Relaxed structures: Nb3Mo5

One point defect at a time was put into Nb3Mo5: Nb vacancy; Mo-on-Nb antisite; Mo vacancy (next to 2 Mo and 6 Nb). The perfect cell has 32 atoms. Its lattice was held, and the atoms relaxed.

Nb3Mo5 (Im-3m), relaxed in r2SCAN+SOC:
{"group": "Im-3m", "cell": {"a": 6.407}, "sites": [["Mo", "2a", 0, 0, 0], ["Mo", "8c", 0.25, 0.25, 0.25], ["Nb", "6b", 0, 0, 0.5]]}

A neutral Nb vacancy in Nb3Mo5 (Im-3m), 32-atom cell, relaxed in r2SCAN:
{"group": "I4/mmm", "cell": {"a": 9.06, "c": 12.813}, "sites": [["Mo", "4c", 0, 0.5, 0], ["Mo", "4e", 0, 0, 0.2516], ["Mo", "16n", 0, 0.246, 0.3762], ["Mo", "16n", 0, 0.2519, 0.1253], ["Nb", "2a", 0, 0, 0], ["Nb", "4d", 0, 0.5, 0.25], ["Nb", "8f", 0.25, 0.25, 0.25], ["Nb", "8h", 0.2488, 0.2488, 0.5]]}

A neutral Nb vacancy in Nb3Mo5 (Im-3m), 32-atom cell, relaxed in PBEsol:
{"group": "I4/mmm", "cell": {"a": 8.993, "c": 12.718}, "sites": [["Mo", "4c", 0, 0.5, 0], ["Mo", "4e", 0, 0, 0.2516], ["Mo", "16n", 0, 0.2463, 0.3761], ["Mo", "16n", 0, 0.2517, 0.1252], ["Nb", "2a", 0, 0, 0], ["Nb", "4d", 0, 0.5, 0.25], ["Nb", "8f", 0.25, 0.25, 0.25], ["Nb", "8h", 0.2486, 0.2486, 0.5]]}

A neutral Nb vacancy in Nb3Mo5 (Im-3m), 32-atom cell, relaxed in r2SCAN+SOC:
{"group": "I4/mmm", "cell": {"a": 9.061, "c": 12.814}, "sites": [["Mo", "4c", 0, 0.5, 0], ["Mo", "4e", 0, 0, 0.2515], ["Mo", "16n", 0, 0.246, 0.3762], ["Mo", "16n", 0, 0.2519, 0.1253], ["Nb", "2a", 0, 0, 0], ["Nb", "4d", 0, 0.5, 0.25], ["Nb", "8f", 0.25, 0.25, 0.25], ["Nb", "8h", 0.2488, 0.2488, 0.5]]}

A neutral Mo-on-Nb antisite in Nb3Mo5 (Im-3m), 32-atom cell, relaxed in r2SCAN:
{"group": "I4/mmm", "cell": {"a": 9.06, "c": 12.813}, "sites": [["Mo", "2b", 0, 0, 0.5], ["Mo", "4c", 0, 0.5, 0], ["Mo", "4e", 0, 0, 0.2505], ["Mo", "16n", 0, 0.248, 0.376], ["Mo", "16n", 0, 0.2506, 0.1253], ["Nb", "2a", 0, 0, 0], ["Nb", "4d", 0, 0.5, 0.25], ["Nb", "8f", 0.25, 0.25, 0.25], ["Nb", "8h", 0.2497, 0.2497, 0.5]]}

A neutral Mo-on-Nb antisite in Nb3Mo5 (Im-3m), 32-atom cell, relaxed in PBEsol:
{"group": "I4/mmm", "cell": {"a": 8.993, "c": 12.718}, "sites": [["Mo", "2b", 0, 0, 0.5], ["Mo", "4c", 0, 0.5, 0], ["Mo", "4e", 0, 0, 0.2505], ["Mo", "16n", 0, 0.2482, 0.3759], ["Mo", "16n", 0, 0.2505, 0.1252], ["Nb", "2a", 0, 0, 0], ["Nb", "4d", 0, 0.5, 0.25], ["Nb", "8f", 0.25, 0.25, 0.25], ["Nb", "8h", 0.2496, 0.2496, 0.5]]}

A neutral Mo-on-Nb antisite in Nb3Mo5 (Im-3m), 32-atom cell, relaxed in r2SCAN+SOC:
{"group": "I4/mmm", "cell": {"a": 9.061, "c": 12.814}, "sites": [["Mo", "2b", 0, 0, 0.5], ["Mo", "4c", 0, 0.5, 0], ["Mo", "4e", 0, 0, 0.2505], ["Mo", "16n", 0, 0.248, 0.376], ["Mo", "16n", 0, 0.2506, 0.1253], ["Nb", "2a", 0, 0, 0], ["Nb", "4d", 0, 0.5, 0.25], ["Nb", "8f", 0.25, 0.25, 0.25], ["Nb", "8h", 0.2497, 0.2497, 0.5]]}

A neutral Mo vacancy (next to 2 Mo and 6 Nb) in Nb3Mo5 (Im-3m), 32-atom cell, relaxed in r2SCAN:
{"group": "R-3m", "cell": {"a": 9.06, "c": 22.193}, "sites": [["Mo", "3a", 0, 0, 0], ["Mo", "6c", 0, 0, 0.1259], ["Mo", "6c", 0, 0, 0.2499], ["Mo", "6c", 0, 0, 0.375], ["Mo", "9d", 0, 0.5, 0.5], ["Mo", "9e", 0, 0.5, 0], ["Mo", "18h", 0.0006, 0.5003, 0.2503], ["Nb", "18h", 0.0016, 0.5008, 0.3755], ["Nb", "18h", 0.0061, 0.5031, 0.1253]]}

A neutral Mo vacancy (next to 2 Mo and 6 Nb) in Nb3Mo5 (Im-3m), 32-atom cell, relaxed in PBEsol:
{"group": "R-3m", "cell": {"a": 8.993, "c": 22.029}, "sites": [["Mo", "3a", 0, 0, 0], ["Mo", "6c", 0, 0, 0.1258], ["Mo", "6c", 0, 0, 0.2499], ["Mo", "6c", 0, 0, 0.3751], ["Mo", "9d", 0, 0.5, 0.5], ["Mo", "9e", 0, 0.5, 0], ["Mo", "18h", 0.0006, 0.5003, 0.2503], ["Nb", "18h", 0.0015, 0.5008, 0.3755], ["Nb", "18h", 0.006, 0.503, 0.1254]]}

A neutral Mo vacancy (next to 2 Mo and 6 Nb) in Nb3Mo5 (Im-3m), 32-atom cell, relaxed in r2SCAN+SOC:
{"group": "R-3m", "cell": {"a": 9.061, "c": 22.195}, "sites": [["Mo", "3a", 0, 0, 0], ["Mo", "6c", 0, 0, 0.1259], ["Mo", "6c", 0, 0, 0.2499], ["Mo", "6c", 0, 0, 0.375], ["Mo", "9d", 0, 0.5, 0.5], ["Mo", "9e", 0, 0.5, 0], ["Mo", "18h", 0.0006, 0.5003, 0.2503], ["Nb", "18h", 0.0016, 0.5008, 0.3755], ["Nb", "18h", 0.0061, 0.5031, 0.1253]]}
